Relaxed structures: Ti3W3Al2C4

The amount of Hf in Ti3W3Al2C4 was varied, by putting it in place of one W atom (3-fold site) in cells of 36 and 24 atoms. In each cell the atoms and the lattice relaxed.

Ti3W3Al2C4 (P-3m1), relaxed in PBE (Quantum ESPRESSO):
{"group": "P-3m1", "cell": {"a": 3.068, "c": 18.57}, "sites": [["Al", "2c", 0, 0, 0.2499], ["C", "2d", "1/3", "2/3", 0.0693], ["C", "2d", "1/3", "2/3", 0.4305], ["Ti", "1a", 0, 0, 0], ["Ti", "2d", "1/3", "2/3", 0.8722], ["W", "1b", 0, 0, 0.5], ["W", "2d", "1/3", "2/3", 0.6319]]}

Hf substituting for W (3-fold site) in Ti3W3Al2C4 (P-3m1), 11.1% Hf, relaxed in PBE (Quantum ESPRESSO):
{"group": "P31m", "cell": {"a": 5.325, "c": 18.652}, "sites": [["Al", "3c", 0, 0.6291, 0.7526], ["Al", "3c", 0, 0.6671, 0.2492], ["C", "1a", 0, 0, 0.0694], ["C", "1a", 0, 0, 0.4291], ["C", "2b", "1/3", "2/3", 0.0697], ["C", "2b", "1/3", "2/3", 0.4294], ["C", "3c", 0, 0.3311, 0.9315], ["C", "3c", 0, 0.3311, 0.5673], ["Hf", "1a", 0, 0, 0.639], ["Ti", "1a", 0, 0, 0.87], ["Ti", "2b", "1/3", "2/3", 0.8751], ["Ti", "3c", 0, 0.3333, 0.1279], ["Ti", "3c", 0, 0.6673, 0.0008], ["W", "2b", "1/3", "2/3", 0.6283], ["W", "3c", 0, 0.334, 0.3662], ["W", "3c", 0, 0.6656, 0.5004]]}

Hf substituting for W (3-fold site) in Ti3W3Al2C4 (P-3m1), 16.7% Hf, relaxed in PBE (Quantum ESPRESSO):
24
Lattice="3.0756 0 0 -1.5378 2.6635 0 0 0 37.5284" pbc="T T T"
C 0 1.776 1.153
Ti 1.538 0.888 2.231
Al 0 0 4.497
Hf 1.538 0.888 6.914
C 0 1.776 8.252
W 0 0 9.46
C 1.538 0.888 10.829
W 0 1.776 12.03
Al 0 0 14.209
Ti 0 1.776 16.472
C 1.538 0.888 17.557
Ti 0 0 18.843
C 0 1.776 20.13
Ti 1.538 0.888 21.214
Al 0 0 23.481
W 1.538 0.888 25.672
C 0 1.776 26.826
W 0 0 28.115
C 1.538 0.888 29.405
W 0 1.776 30.558
Al 0 0 32.752
Ti 0 1.776 35.017
C 1.538 0.888 36.103
Ti 0 0 37.385
